Relaxed structures: SrTe

Films of SrTe with (110) faces were cut to different thicknesses. Each has the bulk's composition, and bare surfaces. The in-plane lattice was held at the bulk's, and all atoms relaxed.

The (110) surface of SrTe (Fm-3m), 4.8 Å film, relaxed in PBE (GPAW):
4
Lattice="4.7495 0 0 0 6.7169 0 0 0 15.3771" pbc="T T F"
Te 2.375 0 6.384
Sr 2.375 3.358 6.884
Sr 0 0 8.493
Te 0 3.358 8.993

The (110) surface of SrTe (Fm-3m), 7.1 Å film, relaxed in PBE (GPAW):
6
Lattice="4.7495 0 0 0 6.7169 0 0 0 17.7541" pbc="T T F"
Te 2.375 0 6.469
Sr 2.375 3.358 6.664
Sr 0 0 8.877
Te 0 3.358 8.877
Sr 2.375 3.358 11.091
Te 2.375 0 11.285

The (110) surface of SrTe (Fm-3m), 9.5 Å film, relaxed in PBE (GPAW):
8
Lattice="4.7495 0 0 0 6.7169 0 0 0 20.1312" pbc="T T F"
Te 2.375 0 6.414
Sr 2.375 3.358 6.764
Sr 0 0 8.672
Te 0 3.358 8.931
Te 2.375 0 11.2
Sr 2.375 3.358 11.459
Sr 0 0 13.367
Te 0 3.358 13.717

The (110) surface of SrTe (Fm-3m), 11.9 Å film, relaxed in PBE (GPAW):
10
Lattice="4.7495 0 0 0 6.7169 0 0 0 22.5083" pbc="T T F"
Te 2.375 0 6.446
Sr 2.375 3.358 6.704
Sr 0 0 8.769
Te 0 3.358 8.882
Te 2.375 0 11.254
Sr 2.375 3.358 11.254
Te 0 3.358 13.626
Sr 0 0 13.739
Sr 2.375 3.358 15.804
Te 2.375 0 16.062
